Computed properties of Y5Bi3 (P63/mcm)

Y5Bi3 was derived from Y5Sb3 (P63/mcm) by replacing Sb by Bi.

The geometry is from PBEsol (GPAW, 550 eV cutoff) under symmetry constraints. Values from the machine-learned potential PET-OMAD-S follow a separate relaxation.

Computing times, on virtual CPUs of a shared server
Method | k-points | One run
PBEsol (GPAW) | 4×4×5 | 3.3 min on 6 CPUs
PET-OMAD-S | n/a | under 1 s on 1 CPU
One run is the wall time to compute the 16-atom cell from scratch, at fixed geometry with those k-points, plus any analysis of its bands, orbitals and charges, which differs between methods.

The density of states is a broadened average over interpolated bands, and can be 20% or more from the value at the Fermi level itself.

data_Y5Bi3
_symmetry_space_group_name_H-M 'P63/mcm'
_symmetry_Int_Tables_number 193
_cell_length_a 9.047
_cell_length_b 9.047
_cell_length_c 6.304
_cell_angle_alpha 90
_cell_angle_beta 90
_cell_angle_gamma 120
loop_
_atom_site_label
_atom_site_fract_x
_atom_site_fract_y
_atom_site_fract_z
Y1 0.3333 0.6667 0
Y2 0 0.2455 0.25
Bi1 0 0.6109 0.25

Method | Formation energy (eV/atom) | Volume per atom (Å³) | Bulk modulus (GPa) | Density of states within 0.4 eV of E_F (states/eV per atom)
PBEsol | −0.829 | 27.93 | n/a | 0.76
PET-OMAD-S | −0.813 | 28.07 | 59 | n/a

It has no band gap in PBEsol, and the states at the Fermi level are mainly Y d.

At 0 K, PET-OMAD-S finds no imaginary vibration in a supercell of 32 atoms.